Relaxed structures: Mo5Ge3

A uniaxial stress strained Mo5Ge3 along [110]. Positive strain is tensile. The atoms and the rest of the lattice relaxed, so that the only stress is the imposed one.

Mo5Ge3 (I4/mcm), -0.75% uniaxial strain along [110], relaxed in r2SCAN:
{"group": "Fmmm", "cell": {"a": 4.968, "b": 13.822, "c": 13.96}, "sites": [["Ge", "8f", 0.25, 0.25, 0.25], ["Ge", "8h", 0, 0.1679, 0], ["Ge", "8i", 0, 0, 0.332], ["Mo", "8g", 0.2495, 0, 0.5], ["Mo", "16m", 0, 0.0966, 0.1735], ["Mo", "16m", 0, 0.174, 0.4036]]}

Mo5Ge3 (I4/mcm), -0.75% uniaxial strain along [110], relaxed in PBEsol:
{"group": "Fmmm", "cell": {"a": 4.941, "b": 13.751, "c": 13.889}, "sites": [["Ge", "8f", 0.25, 0.25, 0.25], ["Ge", "8h", 0, 0.1682, 0], ["Ge", "8i", 0, 0, 0.3317], ["Mo", "8g", 0.2495, 0, 0.5], ["Mo", "16m", 0, 0.0969, 0.1734], ["Mo", "16m", 0, 0.1739, 0.4033]]}

Mo5Ge3 (I4/mcm), -1.5% uniaxial strain along [110], relaxed in r2SCAN:
{"group": "Fmmm", "cell": {"a": 4.978, "b": 13.717, "c": 13.995}, "sites": [["Ge", "8f", 0.25, 0.25, 0.25], ["Ge", "8h", 0, 0.1679, 0], ["Ge", "8i", 0, 0, 0.332], ["Mo", "8g", 0.249, 0, 0.5], ["Mo", "16m", 0, 0.0968, 0.1733], ["Mo", "16m", 0, 0.1742, 0.4034]]}

Mo5Ge3 (I4/mcm), -1.5% uniaxial strain along [110], relaxed in PBEsol:
{"group": "Fmmm", "cell": {"a": 4.951, "b": 13.647, "c": 13.924}, "sites": [["Ge", "8f", 0.25, 0.25, 0.25], ["Ge", "8h", 0, 0.1681, 0], ["Ge", "8i", 0, 0, 0.3316], ["Mo", "8g", 0.249, 0, 0.5], ["Mo", "16m", 0, 0.097, 0.1732], ["Mo", "16m", 0, 0.1741, 0.4032]]}

Mo5Ge3 (I4/mcm), -2.25% uniaxial strain along [110], relaxed in r2SCAN:
{"group": "Fmmm", "cell": {"a": 4.989, "b": 13.613, "c": 14.031}, "sites": [["Ge", "8f", 0.25, 0.25, 0.25], ["Ge", "8h", 0, 0.1678, 0], ["Ge", "8i", 0, 0, 0.3319], ["Mo", "8g", 0.2484, 0, 0.5], ["Mo", "16m", 0, 0.0969, 0.1731], ["Mo", "16m", 0, 0.1744, 0.4033]]}

Mo5Ge3 (I4/mcm), -2.25% uniaxial strain along [110], relaxed in PBEsol:
{"group": "Fmmm", "cell": {"a": 4.962, "b": 13.543, "c": 13.961}, "sites": [["Ge", "8f", 0.25, 0.25, 0.25], ["Ge", "8h", 0, 0.168, 0], ["Ge", "8i", 0, 0, 0.3315], ["Mo", "8g", 0.2483, 0, 0.5], ["Mo", "16m", 0, 0.0972, 0.1729], ["Mo", "16m", 0, 0.1743, 0.4031]]}

Mo5Ge3 (I4/mcm), -2.25% uniaxial strain along [110], other dimensions held, relaxed in r2SCAN:
{"group": "Fmmm", "cell": {"a": 4.958, "b": 13.613, "c": 13.926}, "sites": [["Ge", "8f", 0.25, 0.25, 0.25], ["Ge", "8h", 0, 0.1679, 0], ["Ge", "8i", 0, 0, 0.3318], ["Mo", "8g", 0.2488, 0, 0.5], ["Mo", "16m", 0, 0.097, 0.1734], ["Mo", "16m", 0, 0.1744, 0.4032]]}

Mo5Ge3 (I4/mcm), -2.25% uniaxial strain along [110], other dimensions held, relaxed in PBEsol:
{"group": "Fmmm", "cell": {"a": 4.931, "b": 13.543, "c": 13.855}, "sites": [["Ge", "8f", 0.25, 0.25, 0.25], ["Ge", "8h", 0, 0.1681, 0], ["Ge", "8i", 0, 0, 0.3315], ["Mo", "8g", 0.2488, 0, 0.5], ["Mo", "16m", 0, 0.0973, 0.1733], ["Mo", "16m", 0, 0.1743, 0.4029]]}
